Relaxed structures: Ca8Pt16Al11GaSi4

A second Ga atom was put on Al sites at different distances from the first, in Ga-doped Ca2Pt4Al3Si. All runs used one cell of 40 atoms, in which the atoms and the lattice relaxed.

Ca8Pt16Al11GaSi4 (Imm2), relaxed in r2SCAN:
{"group": "Imm2", "cell": {"a": 8.325, "b": 8.334, "c": 20.96}, "sites": [["Al", "2a", 0, 0, 0.3159], ["Al", "2a", 0, 0, 0.8158], ["Al", "2b", 0, 0.5, 0.8169], ["Al", "4d", 0, 0.2472, 0.5008], ["Al", "4d", 0, 0.2493, 0.9994], ["Al", "8e", 0.2497, 0.2501, 0.1833], ["Ca", "2a", 0, 0, 0.1229], ["Ca", "2a", 0, 0, 0.6234], ["Ca", "2b", 0, 0.5, 0.1217], ["Ca", "2b", 0, 0.5, 0.6217], ["Ca", "8e", 0.2483, 0.2514, 0.3772], ["Ga", "2b", 0, 0.5, 0.3195], ["Pt", "2a", 0, 0, 0.4351], ["Pt", "2a", 0, 0, 0.9347], ["Pt", "2b", 0, 0.5, 0.4391], ["Pt", "2b", 0, 0.5, 0.9355], ["Pt", "4c", 0.2494, 0.5, 0.7498], ["Pt", "4c", 0.2496, 0.5, 0.2495], ["Pt", "4d", 0, 0.2503, 0.2496], ["Pt", "4d", 0, 0.2507, 0.7498], ["Pt", "8e", 0.249, 0.2505, 0.0644], ["Si", "4c", 0.248, 0, 0.0006], ["Si", "4c", 0.2497, 0, 0.4997]]}

Ca8Pt16Al11GaSi4 (Imm2), relaxed in PBEsol:
{"group": "Imm2", "cell": {"a": 8.26, "b": 8.269, "c": 21.016}, "sites": [["Al", "2a", 0, 0, 0.3172], ["Al", "2b", 0, 0.5, 0.3163], ["Al", "2b", 0, 0.5, 0.8165], ["Al", "4d", 0, 0.2505, 0.4994], ["Al", "4d", 0, 0.2524, 0.0008], ["Al", "8e", 0.2497, 0.2499, 0.6828], ["Ca", "2a", 0, 0, 0.122], ["Ca", "2a", 0, 0, 0.622], ["Ca", "2b", 0, 0.5, 0.1235], ["Ca", "2b", 0, 0.5, 0.6231], ["Ca", "8e", 0.2483, 0.2486, 0.8769], ["Ga", "2a", 0, 0, 0.8198], ["Pt", "2a", 0, 0, 0.4352], ["Pt", "2a", 0, 0, 0.9385], ["Pt", "2b", 0, 0.5, 0.4346], ["Pt", "2b", 0, 0.5, 0.9349], ["Pt", "4c", 0.2495, 0, 0.7496], ["Pt", "4c", 0.2495, 0, 0.2498], ["Pt", "4d", 0, 0.2495, 0.2498], ["Pt", "4d", 0, 0.2495, 0.7497], ["Pt", "8e", 0.249, 0.2494, 0.5646], ["Si", "4c", 0.2482, 0.5, 0.5006], ["Si", "4c", 0.2499, 0.5, 0.9997]]}

Ca8Pt16Al11GaSi4 (Imm2), relaxed in r2SCAN+D3(BJ)-ATM:
{"group": "Imm2", "cell": {"a": 8.293, "b": 8.302, "c": 20.905}, "sites": [["Al", "2a", 0, 0, 0.3169], ["Al", "2b", 0, 0.5, 0.3159], ["Al", "2b", 0, 0.5, 0.8161], ["Al", "4d", 0, 0.2507, 0.4993], ["Al", "4d", 0, 0.2528, 0.0009], ["Al", "8e", 0.2497, 0.2499, 0.6831], ["Ca", "2a", 0, 0, 0.1217], ["Ca", "2a", 0, 0, 0.6218], ["Ca", "2b", 0, 0.5, 0.1234], ["Ca", "2b", 0, 0.5, 0.623], ["Ca", "8e", 0.2483, 0.2486, 0.8771], ["Ga", "2a", 0, 0, 0.8197], ["Pt", "2a", 0, 0, 0.4353], ["Pt", "2a", 0, 0, 0.9389], ["Pt", "2b", 0, 0.5, 0.4345], ["Pt", "2b", 0, 0.5, 0.9349], ["Pt", "4c", 0.2494, 0, 0.2498], ["Pt", "4c", 0.2496, 0, 0.7495], ["Pt", "4d", 0, 0.2493, 0.2498], ["Pt", "4d", 0, 0.2496, 0.7496], ["Pt", "8e", 0.2489, 0.2494, 0.5646], ["Si", "4c", 0.248, 0.5, 0.5006], ["Si", "4c", 0.2497, 0.5, 0.9997]]}

Ca4Pt8Al5GaSi2 (C2), close pair, relaxed in r2SCAN:
{"group": "C2", "cell": {"a": 11.762, "b": 11.766, "c": 12.045, "beta": 119.23}, "sites": [["Al", "2b", 0, 0.4975, 0.5], ["Al", "2b", 0, 0.9994, 0.5], ["Al", "4c", 0.0584, 0.1249, 0.8664], ["Al", "4c", 0.191, 0.8748, 0.1321], ["Al", "4c", 0.191, 0.3752, 0.1319], ["Al", "4c", 0.2475, 0.2515, 0.4971], ["Ca", "4c", 0.0011, 0.3766, 0.2526], ["Ca", "4c", 0.0018, 0.8734, 0.2533], ["Ca", "4c", 0.2457, 0.6249, 0.7444], ["Ca", "4c", 0.2487, 0.1251, 0.7445], ["Ga", "4c", 0.0553, 0.6251, 0.8611], ["Pt", "2a", 0, 0.0006, 0], ["Pt", "2a", 0, 0.2494, 0], ["Pt", "2a", 0, 0.5002, 0], ["Pt", "2a", 0, 0.7498, 0], ["Pt", "4c", 0.0595, 0.1248, 0.3706], ["Pt", "4c", 0.0646, 0.6252, 0.3775], ["Pt", "4c", 0.1901, 0.8757, 0.6306], ["Pt", "4c", 0.1902, 0.3743, 0.63], ["Pt", "4c", 0.2496, 0.2496, 0.9995], ["Pt", "4c", 0.2496, 0.0004, 0.9996], ["Si", "2b", 0, 0.2502, 0.5], ["Si", "2b", 0, 0.7517, 0.5], ["Si", "4c", 0.2483, 0.999, 0.4983]]}

Ca4Pt8Al5GaSi2 (C2), close pair, relaxed in PBEsol:
{"group": "C2", "cell": {"a": 11.673, "b": 11.673, "c": 12.044, "beta": 118.98}, "sites": [["Al", "2a", 0, 0.4976, 0], ["Al", "2a", 0, 0.9995, 0], ["Al", "4c", 0.0579, 0.1249, 0.3655], ["Al", "4c", 0.1915, 0.3752, 0.6328], ["Al", "4c", 0.1915, 0.8748, 0.6331], ["Al", "4c", 0.2477, 0.2515, 0.9972], ["Ca", "4c", 0.0009, 0.3765, 0.7521], ["Ca", "4c", 0.0015, 0.8735, 0.7528], ["Ca", "4c", 0.246, 0.6249, 0.245], ["Ca", "4c", 0.2491, 0.1251, 0.2451], ["Ga", "4c", 0.0549, 0.6251, 0.3603], ["Pt", "2b", 0, 0.0005, 0.5], ["Pt", "2b", 0, 0.2495, 0.5], ["Pt", "2b", 0, 0.5004, 0.5], ["Pt", "2b", 0, 0.7496, 0.5], ["Pt", "4c", 0.0593, 0.1248, 0.8702], ["Pt", "4c", 0.0641, 0.6252, 0.8766], ["Pt", "4c", 0.1903, 0.8758, 0.1311], ["Pt", "4c", 0.1904, 0.3742, 0.1304], ["Pt", "4c", 0.2498, 0.2495, 0.4996], ["Pt", "4c", 0.2499, 0.0005, 0.4999], ["Si", "2a", 0, 0.2501, 0], ["Si", "2a", 0, 0.7517, 0], ["Si", "4c", 0.2483, 0.9991, 0.9983]]}

Ca4Pt8Al5GaSi2 (C2), close pair, relaxed in r2SCAN+D3(BJ)-ATM:
{"group": "C2", "cell": {"a": 11.717, "b": 11.718, "c": 12.01, "beta": 119.19}, "sites": [["Al", "2b", 0, 0.4975, 0.5], ["Al", "2b", 0, 0.9994, 0.5], ["Al", "4c", 0.0582, 0.1249, 0.8661], ["Al", "4c", 0.1911, 0.8748, 0.1324], ["Al", "4c", 0.1911, 0.3752, 0.1321], ["Al", "4c", 0.2474, 0.2516, 0.497], ["Ca", "4c", 0.001, 0.3766, 0.2524], ["Ca", "4c", 0.0017, 0.8734, 0.2532], ["Ca", "4c", 0.2457, 0.6249, 0.7445], ["Ca", "4c", 0.2488, 0.1251, 0.7446], ["Ga", "4c", 0.0552, 0.6251, 0.8608], ["Pt", "2a", 0, 0.0005, 0], ["Pt", "2a", 0, 0.2494, 0], ["Pt", "2a", 0, 0.5002, 0], ["Pt", "2a", 0, 0.7498, 0], ["Pt", "4c", 0.0592, 0.1247, 0.3702], ["Pt", "4c", 0.0645, 0.6252, 0.3772], ["Pt", "4c", 0.1903, 0.8757, 0.6311], ["Pt", "4c", 0.1904, 0.3743, 0.6304], ["Pt", "4c", 0.2496, 0.2496, 0.9995], ["Pt", "4c", 0.2497, 0.0004, 0.9997], ["Si", "2b", 0, 0.2502, 0.5], ["Si", "2b", 0, 0.7517, 0.5], ["Si", "4c", 0.2482, 0.999, 0.4983]]}

Ca4Pt8Al5GaSi2 (Cmm2), far pair, relaxed in r2SCAN:
{"group": "Cmm2", "cell": {"a": 8.309, "b": 8.328, "c": 10.511}, "sites": [["Al", "2b", 0, 0.5, 0.1301], ["Al", "4c", 0.25, 0.25, 0.8665], ["Al", "4e", 0, 0.2533, 0.5004], ["Ca", "2a", 0, 0, 0.7422], ["Ca", "2b", 0, 0.5, 0.7477], ["Ca", "4c", 0.25, 0.25, 0.2535], ["Ga", "2a", 0, 0, 0.1392], ["Pt", "2a", 0, 0, 0.3775], ["Pt", "2b", 0, 0.5, 0.3682], ["Pt", "4c", 0.25, 0.25, 0.6291], ["Pt", "4d", 0.2491, 0, 0.9986], ["Pt", "4e", 0, 0.2491, 0.9989], ["Si", "4d", 0.2479, 0.5, 0.5006]]}

Ca4Pt8Al5GaSi2 (Cmm2), far pair, relaxed in PBEsol:
{"group": "Cmm2", "cell": {"a": 8.245, "b": 8.263, "c": 10.536}, "sites": [["Al", "2b", 0, 0.5, 0.1315], ["Al", "4c", 0.25, 0.25, 0.8656], ["Al", "4e", 0, 0.2528, 0.5004], ["Ca", "2a", 0, 0, 0.743], ["Ca", "2b", 0, 0.5, 0.7479], ["Ca", "4c", 0.25, 0.25, 0.2529], ["Ga", "2a", 0, 0, 0.1396], ["Pt", "2a", 0, 0, 0.3762], ["Pt", "2b", 0, 0.5, 0.3681], ["Pt", "4c", 0.25, 0.25, 0.6296], ["Pt", "4d", 0.2491, 0, 0.9988], ["Pt", "4e", 0, 0.2491, 0.9991], ["Si", "4d", 0.2482, 0.5, 0.5006]]}

Ca4Pt8Al5GaSi2 (Cmm2), far pair, relaxed in r2SCAN+D3(BJ)-ATM:
{"group": "Cmm2", "cell": {"a": 8.276, "b": 8.296, "c": 10.484}, "sites": [["Al", "2b", 0, 0.5, 0.1304], ["Al", "4c", 0.25, 0.25, 0.8662], ["Al", "4e", 0, 0.2533, 0.5004], ["Ca", "2a", 0, 0, 0.7424], ["Ca", "2b", 0, 0.5, 0.7477], ["Ca", "4c", 0.25, 0.25, 0.2533], ["Ga", "2a", 0, 0, 0.1395], ["Pt", "2a", 0, 0, 0.3771], ["Pt", "2b", 0, 0.5, 0.3678], ["Pt", "4c", 0.25, 0.25, 0.6295], ["Pt", "4d", 0.249, 0, 0.9986], ["Pt", "4e", 0, 0.2491, 0.9989], ["Si", "4d", 0.2479, 0.5, 0.5006]]}
